MgCd2ZnO4 (Pmm2)

The starting structure is that of ZnO (P6_3/mmc), with 1/2 of the Zn replaced by Cd and 1/4 of the Zn replaced by Mg in one ordered arrangement.

We optimised the atoms and lattice with plane-wave r2SCAN+D3(BJ) in VASP, keeping the symmetry. We then ran the hybrid HSE06+D3(BJ) (VASP) on the result. For comparison we relaxed it with rev-vdW-DF2 (VASP).

Computing times, on virtual CPUs of a shared AMD EPYC server
Method | k-points | One run
r2SCAN+D3(BJ) (VASP) | 11×9×6 | not given
r2SCAN+D3(BJ) (GPAW) | 11×9×6 | 8.8 min on 8 CPUs
rev-vdW-DF2 (VASP) | 11×9×6 | not given
r2SCAN+D4 (VASP) | 11×9×6 | not given
MGGAC (VASP) | 11×9×6 | not given
HSE06+D3(BJ) (VASP) | 10×8×6 | not given
RPA@r2SCAN (VASP) | n/a | not given
One run is the wall time to compute the 8-atom cell from scratch, at fixed geometry with those k-points, plus any analysis of its bands, orbitals and charges, which differs between methods. HSE06+D3(BJ) (VASP) takes its exact exchange from every second k-point along each axis. The RPA's time for a cell covers about twenty starts of its program, on the primitive cell and several k-meshes, which count as one run.

A machine-learned potential finds that this structure, once disturbed, distorts and gains at least 22 meV per atom.

Property | r2SCAN+D3(BJ) | HSE06+D3(BJ) | rev-vdW-DF2
Band gap (eV) | 0.44 | 1.43 | 0.02
Formation energy (eV/atom) | −1.623 | n/a | −1.543
Volume per atom (Å³) | 13.54 | n/a | 13.88
Harmonic-mean electron mass (m_e) | 0.187 | n/a | n/a
Harmonic-mean hole mass (m_e) | 0.95 | n/a | n/a

In r2SCAN+D3(BJ) the gap is indirect; the valence edge is mainly O p and Cd d; the conduction edge is mainly O s, Cd s and Zn s.

The RPA's numerical error is about 5 meV per atom in a crystal with a clear gap and 15 in one without, or at times three times that, so it doesn't resolve smaller differences. In RPA@r2SCAN (VASP), at the r2SCAN+D3(BJ) geometry, this crystal's formation energy from the elements is −1.653 eV/atom.

The crystal is orthorhombic (Pmm2). Its primitive cell in JSON:
{"lattice_angstrom": [[3.7199, 0.0, 0.0], [0.0, 4.5551, 0.0], [0.0, 0.0, 6.3932]], "species": ["O", "O", "O", "O", "Mg", "Zn", "Cd", "Cd"], "fractional": [[0.0, 0.0, 0.8328], [0.5, 0.5, 0.6679], [0.5, 0.0, 0.3326], [0.0, 0.5, 0.1659], [0.0, 0.5, 0.831], [0.5, 0.5, 0.3343], [0.0, 0.0, 0.1688], [0.5, 0.0, 0.6667]]}

Mg has 5 O at 2.13 to 2.28 Å; Zn has 5 O at 2.13 to 2.28 Å; Cd has 5 O at 2.13 to 2.28 Å.